Relaxed structures: SnTe

One point defect at a time was put into SnTe: Te vacancy; Sn vacancy. The perfect cell has 32 atoms. Its lattice was held, and the atoms relaxed.

A neutral Sn vacancy in SnTe (Fm-3m), 32-atom cell, relaxed in PBEsol (VASP):
{"group": "Im-3m", "cell": {"a": 12.581}, "sites": [["Sn", "6b", 0, 0, 0.5], ["Sn", "24h", 0, 0.2475, 0.2475], ["Te", "8c", 0.25, 0.25, 0.25], ["Te", "12d", 0, 0.25, 0.5], ["Te", "12e", 0, 0, 0.2509]]}
